Relaxed structures: Ni4AuCuSn2

A uniaxial stress strained Ni4AuCuSn2 along [11-20]. Positive strain is tensile. Indices refer to the conventional cell of the ordered crystal (R-3m). On the cubic axes of the simpler crystal in which Cu and Au aren't told apart, [11-20] is of the type <110>. The atoms and the rest of the lattice relaxed, so that the only stress is the imposed one.

Ni4AuCuSn2 (R-3m), -1.5% uniaxial strain along [11-20], relaxed in LDA (VASP):
{"group": "C2/m", "cell": {"a": 7.372, "b": 4.131, "c": 7.444, "beta": 111.61}, "sites": [["Au", "2a", 0, 0, 0], ["Cu", "2d", 0, 0.5, 0.5], ["Ni", "4i", 0.1169, 0.5, 0.858], ["Ni", "4i", 0.1304, 0, 0.3834], ["Sn", "4i", 0.2457, 0, 0.7455]]}

Ni4AuCuSn2 (R-3m), -0.75% uniaxial strain along [11-20], relaxed in LDA (VASP):
{"group": "C2/m", "cell": {"a": 7.315, "b": 4.162, "c": 7.385, "beta": 110.42}, "sites": [["Au", "2a", 0, 0, 0], ["Cu", "2d", 0, 0.5, 0.5], ["Ni", "4i", 0.1181, 0.5, 0.8579], ["Ni", "4i", 0.1292, 0, 0.3838], ["Sn", "4i", 0.2473, 0, 0.7459]]}
